BaPb3Te4 (Cmmm)

BaPb3Te4 was modelled from BaPb3S4 (Cmmm) by replacing S by Te.

Method
Our DFT code relaxed the cell in r2SCAN, with our DFT code's soft PAW datasets, plane waves to 500 eV, Gaussian smearing of 0.02 eV. That geometry also served for the hybrid HSE06 (our DFT code). A copy was also relaxed with PBEsol (our DFT code).

Computing times, on virtual CPUs of a shared Intel Xeon server
Method | k-points | One run
r2SCAN (our DFT code) | 4×4×6 | 3.2 min on 1 CPU
PBEsol (our DFT code) | 4×4×6 | 2 min on 1 CPU
HLE17 (VASP) | 4×4×6 | not given
SCAN (VASP) | 4×4×6 | not given
HSE06 (our DFT code) | 2×2×4 | 3.4 min on 1 CPU
MN15 (VASP) | 2×2×4 | not given
One run is the wall time to compute the 8-atom cell from scratch, at fixed geometry with those k-points, plus any analysis of its bands, orbitals and charges, which differs between methods.

Spin-orbit coupling is left out of the properties listed below, though the crystal holds Pb and Te.

Structure
The crystal is orthorhombic (Cmmm). Its primitive cell in JSON:
{"lattice_angstrom": [[-6.6749, 4.7264, 0.0], [6.6749, 4.7264, 0.0], [0.0, 0.0, -4.718]], "species": ["Te", "Te", "Te", "Te", "Ba", "Pb", "Pb", "Pb"], "fractional": [[0.2626, 0.2626, 0.5], [0.7374, 0.7374, 0.5], [0.7434, 0.2566, 0.0], [0.2566, 0.7434, 0.0], [0.0, 0.0, 0.0], [0.5, 0.5, 0.0], [0.0, 0.5, 0.5], [0.5, 0.0, 0.5]]}

Stability
At 0 K, r2SCAN finds it unstable, with imaginary vibration at the zone centre (down to 35i cm⁻¹).

Properties
Band gap (eV): r2SCAN gives 1.39, HSE06 gives 1.54, PBEsol gives 0.97
Formation energy (eV/atom): r2SCAN gives −0.887, PBEsol gives −0.704
Volume per atom (Å³): r2SCAN gives 37.21, PBEsol gives 35.56
Bulk modulus (GPa): PBEsol gives 41

In r2SCAN the valence edge is mainly Te p and Pb s; the conduction edge is mainly Pb p. MN15 typically makes a semiconductor's gap 1.1 eV too wide. The hybrid MN15 in the program VASP disagrees on the band gap, giving 2.58 eV.